Relaxed structures: Ti6O

Biaxial strain was applied to Ti6O in the (11-20) plane. Positive strain is tensile. The atoms and the rest of the lattice relaxed, so that the only stress is the imposed one.

Ti6O (P-31m), relaxed in BEEF-vdW (VASP):
{"group": "P-31m", "cell": {"a": 5.112, "c": 4.753}, "sites": [["O", "1a", 0, 0, 0], ["Ti", "6k", 0, 0.3321, 0.2612]]}

Ti6O (P-31m), relaxed in vdW-DF-C09 (SIESTA):
{"group": "P-31m", "cell": {"a": 5.057, "c": 4.696}, "sites": [["O", "1a", 0, 0, 0], ["Ti", "6k", 0, 0.3324, 0.2603]]}

Ti6O (P-31m), -2% biaxial strain in the (11-20) plane, relaxed in r2SCAN (our DFT code):
{"group": "C2/m", "cell": {"a": 5.191, "b": 8.663, "c": 4.631, "beta": 90.54}, "sites": [["O", "2a", 0, 0, 0], ["Ti", "4i", 0.1644, 0.5, 0.7441], ["Ti", "8j", 0.1583, 0.1666, 0.7384]]}

Ti6O (P-31m), -2% biaxial strain in the (11-20) plane, relaxed in PBEsol (our DFT code):
{"group": "C2/m", "cell": {"a": 5.144, "b": 8.575, "c": 4.597, "beta": 90.65}, "sites": [["O", "2a", 0, 0, 0], ["Ti", "4i", 0.1634, 0.5, 0.7451], ["Ti", "8j", 0.1586, 0.167, 0.7392]]}

Ti6O (P-31m), -2% biaxial strain in the (11-20) plane, relaxed in HSE06 (our DFT code):
{"group": "C2/m", "cell": {"a": 5.157, "b": 8.622, "c": 4.617, "beta": 90.39}, "sites": [["O", "2a", 0, 0, 0], ["Ti", "4i", 0.1654, 0.5, 0.7412], ["Ti", "8j", 0.1591, 0.1664, 0.7368]]}

Ti6O (P-31m), -1% biaxial strain in the (11-20) plane, relaxed in r2SCAN (our DFT code):
{"group": "C2/m", "cell": {"a": 5.148, "b": 8.751, "c": 4.679, "beta": 90.28}, "sites": [["O", "2a", 0, 0, 0], ["Ti", "4i", 0.1667, 0.5, 0.742], ["Ti", "8j", 0.1616, 0.1659, 0.739]]}

Ti6O (P-31m), -1% biaxial strain in the (11-20) plane, relaxed in PBEsol (our DFT code):
{"group": "C2/m", "cell": {"a": 5.097, "b": 8.663, "c": 4.644, "beta": 90.32}, "sites": [["O", "2a", 0, 0, 0], ["Ti", "4i", 0.1659, 0.5, 0.7429], ["Ti", "8j", 0.162, 0.1663, 0.7398]]}

Ti6O (P-31m), -1% biaxial strain in the (11-20) plane, relaxed in HSE06 (our DFT code):
{"group": "C2/m", "cell": {"a": 5.117, "b": 8.71, "c": 4.664, "beta": 90.21}, "sites": [["O", "2a", 0, 0, 0], ["Ti", "4i", 0.1676, 0.5, 0.7394], ["Ti", "8j", 0.1619, 0.1657, 0.7371]]}

Ti6O (P-31m), +1% biaxial strain in the (11-20) plane, relaxed in r2SCAN (our DFT code):
{"group": "C2/m", "cell": {"a": 5.06, "b": 8.928, "c": 4.773, "beta": 90.29}, "sites": [["O", "2a", 0, 0, 0], ["Ti", "4i", 0.1725, 0.5, 0.2628], ["Ti", "8j", 0.1691, 0.1645, 0.2594]]}

Ti6O (P-31m), +1% biaxial strain in the (11-20) plane, relaxed in PBEsol (our DFT code):
{"group": "C2/m", "cell": {"a": 5.007, "b": 8.838, "c": 4.737, "beta": 90.36}, "sites": [["O", "2a", 0, 0, 0], ["Ti", "4i", 0.1719, 0.5, 0.2621], ["Ti", "8j", 0.1697, 0.165, 0.2585]]}

Ti6O (P-31m), +1% biaxial strain in the (11-20) plane, relaxed in HSE06 (our DFT code):
{"group": "C2/m", "cell": {"a": 5.042, "b": 8.886, "c": 4.758, "beta": 90.21}, "sites": [["O", "2a", 0, 0, 0], ["Ti", "4i", 0.1725, 0.5, 0.2647], ["Ti", "8j", 0.1683, 0.1644, 0.2621]]}

Ti6O (P-31m), +2% biaxial strain in the (11-20) plane, relaxed in r2SCAN (our DFT code):
{"group": "C2/m", "cell": {"a": 5.016, "b": 9.016, "c": 4.821, "beta": 90.58}, "sites": [["O", "2a", 0, 0, 0], ["Ti", "4i", 0.1757, 0.5, 0.2654], ["Ti", "8j", 0.1732, 0.1638, 0.2584]]}

Ti6O (P-31m), +2% biaxial strain in the (11-20) plane, relaxed in PBEsol (our DFT code):
{"group": "C2/m", "cell": {"a": 4.962, "b": 8.925, "c": 4.784, "beta": 90.72}, "sites": [["O", "2a", 0, 0, 0], ["Ti", "4i", 0.1753, 0.5, 0.2649], ["Ti", "8j", 0.1737, 0.1642, 0.2573]]}

Ti6O (P-31m), +2% biaxial strain in the (11-20) plane, relaxed in BEEF-vdW (VASP):
{"group": "C2/m", "cell": {"a": 5.025, "b": 9.033, "c": 4.848, "beta": 90.6}, "sites": [["O", "2a", 0, 0, 0], ["Ti", "4i", 0.1742, 0.5, 0.2663], ["Ti", "8j", 0.1735, 0.1647, 0.2596]]}

Ti6O (P-31m), +2% biaxial strain in the (11-20) plane, relaxed in HSE06 (our DFT code):
{"group": "C2/m", "cell": {"a": 5.007, "b": 8.974, "c": 4.806, "beta": 90.43}, "sites": [["O", "2a", 0, 0, 0], ["Ti", "4i", 0.1754, 0.5, 0.2672], ["Ti", "8j", 0.1713, 0.1638, 0.2615]]}

Ti6O (P-31m), +2% biaxial strain in the (11-20) plane, relaxed in vdW-DF-C09 (SIESTA):
{"group": "C2/m", "cell": {"a": 4.966, "b": 8.935, "c": 4.79, "beta": 90.74}, "sites": [["O", "2a", 0, 0, 0], ["Ti", "4i", 0.1748, 0.5, 0.2659], ["Ti", "8j", 0.1748, 0.1647, 0.2582]]}

Ti6O (P-31m), +2% biaxial strain in the (11-20) plane, other dimensions held, relaxed in r2SCAN (our DFT code):
{"group": "C2/m", "cell": {"a": 5.104, "b": 9.016, "c": 4.821, "beta": 90.0}, "sites": [["O", "2a", 0, 0, 0], ["Ti", "4i", 0.1732, 0.5, 0.263], ["Ti", "8j", 0.1687, 0.164, 0.2593]]}

Ti6O (P-31m), +2% biaxial strain in the (11-20) plane, other dimensions held, relaxed in PBEsol (our DFT code):
{"group": "C2/m", "cell": {"a": 5.052, "b": 8.925, "c": 4.784, "beta": 90.0}, "sites": [["O", "2a", 0, 0, 0], ["Ti", "4i", 0.1724, 0.5, 0.2621], ["Ti", "8j", 0.1689, 0.1643, 0.2583]]}

Ti6O (P-31m), +2% biaxial strain in the (11-20) plane, other dimensions held, relaxed in HSE06 (our DFT code):
{"group": "C2/m", "cell": {"a": 5.079, "b": 8.974, "c": 4.806, "beta": 90.0}, "sites": [["O", "2a", 0, 0, 0], ["Ti", "4i", 0.1735, 0.5, 0.2653], ["Ti", "8j", 0.168, 0.1638, 0.2623]]}
